Relaxed structures: Ag2NiSn

Hydrostatic pressure was applied to Ag2NiSn. The atoms and the lattice relaxed at each pressure.

Ag2NiSn (Pmmn), at 5 GPa, relaxed in PBEsol (VASP):
{"group": "Pmmn", "origin": 2, "cell": {"a": 4.502, "b": 5.444, "c": 5.076}, "sites": [["Ag", "4e", 0.25, 0.5007, 0.1509], ["Ni", "2b", 0.25, 0.75, 0.6444], ["Sn", "2a", 0.25, 0.25, 0.6365]]}

Ag2NiSn (Pmmn), at 10 GPa, relaxed in PBEsol (VASP):
{"group": "Pmmn", "origin": 2, "cell": {"a": 4.464, "b": 5.393, "c": 5.011}, "sites": [["Ag", "4e", 0.25, 0.5007, 0.1514], ["Ni", "2b", 0.25, 0.75, 0.6457], ["Sn", "2a", 0.25, 0.25, 0.6375]]}

Ag2NiSn (Pmmn), at 20 GPa, relaxed in PBEsol (VASP):
{"group": "Pmmn", "origin": 2, "cell": {"a": 4.398, "b": 5.311, "c": 4.911}, "sites": [["Ag", "4e", 0.25, 0.5007, 0.1521], ["Ni", "2b", 0.25, 0.75, 0.6477], ["Sn", "2a", 0.25, 0.25, 0.6388]]}
